Relaxed structures: Sr2CuGa

In Sr2CuGa, every Ga atom was replaced by Al, Si or Zn. Each began in the structure of Sr2CuGa, and the atoms and the lattice relaxed within its symmetry.

Sr2CuGa (R3m), relaxed in r2SCAN+SOC:
{"group": "R3m", "cell": {"a": 4.375, "c": 24.28}, "sites": [["Cu", "3a", 0, 0, 0.5818], ["Ga", "3a", 0, 0, 0.2484], ["Sr", "3a", 0, 0, 0.831], ["Sr", "3a", 0, 0, 0.999]]}

Sr2CuGa (R3m), relaxed in HISS:
{"group": "R3m", "cell": {"a": 4.478, "c": 23.881}, "sites": [["Cu", "3a", 0, 0, 0.5818], ["Ga", "3a", 0, 0, 0.2484], ["Sr", "3a", 0, 0, 0.8318], ["Sr", "3a", 0, 0, 0.9981]]}

Sr2CuAl (R3m), relaxed in PBEsol:
{"group": "R3m", "cell": {"a": 4.363, "c": 23.896}, "sites": [["Al", "3a", 0, 0, 0.2484], ["Cu", "3a", 0, 0, 0.5817], ["Sr", "3a", 0, 0, 0.0021], ["Sr", "3a", 0, 0, 0.8279]]}

Sr2CuAl (R3m), relaxed in HISS:
{"group": "R3m", "cell": {"a": 4.355, "c": 25.484}, "sites": [["Al", "3a", 0, 0, 0.2482], ["Cu", "3a", 0, 0, 0.5819], ["Sr", "3a", 0, 0, 0.0043], ["Sr", "3a", 0, 0, 0.8256]]}

Sr2CuAl (R3m), relaxed in HSE06:
{"group": "R3m", "cell": {"a": 4.348, "c": 25.416}, "sites": [["Al", "3a", 0, 0, 0.2482], ["Cu", "3a", 0, 0, 0.5819], ["Sr", "3a", 0, 0, 0.0046], ["Sr", "3a", 0, 0, 0.8253]]}

Sr2CuSi (R3m), relaxed in PBEsol:
{"group": "R3m", "cell": {"a": 4.194, "c": 24.156}, "sites": [["Cu", "3a", 0, 0, 0.4182], ["Si", "3a", 0, 0, 0.7518], ["Sr", "3a", 0, 0, 0.0002], ["Sr", "3a", 0, 0, 0.1697]]}

Sr2CuSi (R3m), relaxed in HISS:
{"group": "R3m", "cell": {"a": 4.277, "c": 24.598}, "sites": [["Cu", "3a", 0, 0, 0.5817], ["Si", "3a", 0, 0, 0.2482], ["Sr", "3a", 0, 0, 0.8317], ["Sr", "3a", 0, 0, 0.9984]]}

Sr2CuSi (R3m), relaxed in HSE06:
{"group": "R3m", "cell": {"a": 4.275, "c": 24.564}, "sites": [["Cu", "3a", 0, 0, 0.5818], ["Si", "3a", 0, 0, 0.2482], ["Sr", "3a", 0, 0, 0.8312], ["Sr", "3a", 0, 0, 0.9989]]}

Sr2CuZn (R3m), relaxed in PBEsol:
{"group": "R3m", "cell": {"a": 4.341, "c": 23.065}, "sites": [["Cu", "3a", 0, 0, 0.5818], ["Sr", "3a", 0, 0, 0.0013], ["Sr", "3a", 0, 0, 0.8287], ["Zn", "3a", 0, 0, 0.2483]]}

Sr2CuZn (R3m), relaxed in r2SCAN+SOC:
{"group": "R3m", "cell": {"a": 4.372, "c": 23.764}, "sites": [["Cu", "3a", 0, 0, 0.5818], ["Sr", "3a", 0, 0, 0.0014], ["Sr", "3a", 0, 0, 0.8286], ["Zn", "3a", 0, 0, 0.2483]]}

Sr2CuZn (R3m), relaxed in HISS:
{"group": "R3m", "cell": {"a": 4.47, "c": 23.668}, "sites": [["Cu", "3a", 0, 0, 0.5818], ["Sr", "3a", 0, 0, 0.0017], ["Sr", "3a", 0, 0, 0.8283], ["Zn", "3a", 0, 0, 0.2483]]}

Sr2CuZn (R3m), relaxed in HSE06:
{"group": "R3m", "cell": {"a": 4.459, "c": 23.662}, "sites": [["Cu", "3a", 0, 0, 0.5818], ["Sr", "3a", 0, 0, 0.0019], ["Sr", "3a", 0, 0, 0.8281], ["Zn", "3a", 0, 0, 0.2483]]}

Sr2CuSi (R3m), held on the lattice of Sr2CuGa, spin-polarized, relaxed in r2SCAN (doubtful: two programs disagree under PBEsol):
{"group": "R3m", "cell": {"a": 4.375, "c": 24.271}, "sites": [["Cu", "3a", 0, 0, 0.4182], ["Si", "3a", 0, 0, 0.7519], ["Sr", "3a", 0, 0, 0.0031], ["Sr", "3a", 0, 0, 0.1667]]}

Sr2CuSi (R3m), held on the lattice of Sr2CuGa, spin-polarized, relaxed in PBEsol (doubtful: two programs disagree under PBEsol):
{"group": "R3m", "cell": {"a": 4.344, "c": 23.453}, "sites": [["Cu", "3a", 0, 0, 0.4182], ["Si", "3a", 0, 0, 0.7519], ["Sr", "3a", 0, 0, 0.0016], ["Sr", "3a", 0, 0, 0.1682]]}

Sr2CuSi (R3m), held on the lattice of Sr2CuGa, spin-polarized, relaxed in HISS:
{"group": "R3m", "cell": {"a": 4.477, "c": 24.015}, "sites": [["Cu", "3a", 0, 0, 0.5818], ["Si", "3a", 0, 0, 0.248], ["Sr", "3a", 0, 0, 0.8361], ["Sr", "3a", 0, 0, 0.9942]]}

Sr2CuSi (R3m), held on the lattice of Sr2CuGa, spin-polarized, relaxed in HSE06:
{"group": "R3m", "cell": {"a": 4.473, "c": 23.831}, "sites": [["Cu", "3a", 0, 0, 0.4182], ["Si", "3a", 0, 0, 0.752], ["Sr", "3a", 0, 0, 0.0046], ["Sr", "3a", 0, 0, 0.1652]]}
